Computed properties of Al2TaNbO8 (I-4)

This crystal was derived from Y2TaNbO8 (C2; itself made from YNbO4 by substitution) by replacing Y by Al.

Structure relaxed by PBE in the program VASP. Relaxed separately: the machine-learned potential SevenNet-l3i5.

Computing times, on virtual CPUs of a shared server
Method | k-points | One run
PBE (VASP) | 5×5×7 | 3.8 min on 1 CPU
SevenNet-l3i5 | n/a | 1.2 s on 1 CPU
One run is the wall time to compute the 12-atom cell from scratch, at fixed geometry with those k-points, plus any analysis of its bands, orbitals and charges, which differs between methods.

Band gap (eV): PBE gives 3.00
Formation energy (eV/atom): PBE gives −2.822, SevenNet-l3i5 gives −2.751
Volume per atom (Å³): PBE gives 9.85, SevenNet-l3i5 gives 9.93
Bulk modulus (GPa): SevenNet-l3i5 gives 221
Harmonic-mean electron mass (m_e): PBE gives 3.024
Harmonic-mean hole mass (m_e): PBE gives 1.00

In PBE the gap is indirect; the valence edge is mainly O p; the conduction edge is mainly Nb d.

At 0 K, SevenNet-l3i5 finds no imaginary vibration in a supercell of 24 atoms.

data_Al2TaNbO8
_symmetry_space_group_name_H-M 'I-4'
_symmetry_Int_Tables_number 82
_cell_length_a 4.796
_cell_length_b 4.796
_cell_length_c 10.277
_cell_angle_alpha 90
_cell_angle_beta 90
_cell_angle_gamma 90
loop_
_atom_site_label
_atom_site_fract_x
_atom_site_fract_y
_atom_site_fract_z
O1 0.3107 0.2749 0.1713
O2 0.2221 0.3119 0.4213
Al1 0 0 0
Al2 0.5 0 0.25
Nb1 0 0 0.5
Ta1 0 0.5 0.25

Ta has 8 O at 2.01 to 2.25 Å; Nb has 8 O at 2.01 to 2.26 Å; Al has 4 O at 1.79 to 1.80 Å.